Relaxed structures: Mg2Cd2SeTe3

In Mg2Cd2SeTe3, one Se atom in 4 was replaced by P or Bi. All runs used one cell of 32 atoms, in which the atoms and the lattice relaxed.

P substituting for Se in Mg2Cd2SeTe3 (Amm2), 1 in 4, relaxed in PBE (VASP):
{"group": "Imm2", "cell": {"a": 9.038, "b": 18.186, "c": 12.932}, "sites": [["Cd", "4c", 0.2164, 0.5, 0.2397], ["Cd", "4c", 0.241, 0, 0.2472], ["Cd", "8e", 0.2392, 0.2506, 0.2464], ["Mg", "4d", 0, 0.1231, 0.4993], ["Mg", "4d", 0, 0.1246, 0.0136], ["Mg", "4d", 0, 0.3742, 0.4976], ["Mg", "4d", 0, 0.3778, 0.0173], ["P", "2b", 0, 0.5, 0.1132], ["Se", "2a", 0, 0, 0.1207], ["Se", "4d", 0, 0.2496, 0.1193], ["Te", "2a", 0, 0, 0.628], ["Te", "2b", 0, 0.5, 0.6209], ["Te", "4d", 0, 0.2494, 0.6217], ["Te", "8e", 0.2457, 0.1234, 0.8768], ["Te", "8e", 0.2461, 0.3746, 0.8782]]}

Bi substituting for Se in Mg2Cd2SeTe3 (Amm2), 1 in 4, spin-polarized, relaxed in PBE (VASP):
{"group": "Imm2", "cell": {"a": 9.065, "b": 18.449, "c": 13.034}, "sites": [["Bi", "2b", 0, 0.5, 0.1036], ["Cd", "4c", 0.2401, 0.5, 0.2541], ["Cd", "4c", 0.2438, 0, 0.2469], ["Cd", "8e", 0.2408, 0.2517, 0.246], ["Mg", "4d", 0, 0.1226, 0.0171], ["Mg", "4d", 0, 0.1247, 0.4988], ["Mg", "4d", 0, 0.3598, 0.0034], ["Mg", "4d", 0, 0.374, 0.4999], ["Se", "2a", 0, 0, 0.123], ["Se", "4d", 0, 0.2451, 0.1214], ["Te", "2a", 0, 0, 0.623], ["Te", "2b", 0, 0.5, 0.6198], ["Te", "4d", 0, 0.2488, 0.6212], ["Te", "8e", 0.2446, 0.1261, 0.8812], ["Te", "8e", 0.2499, 0.1265, 0.3741]]}
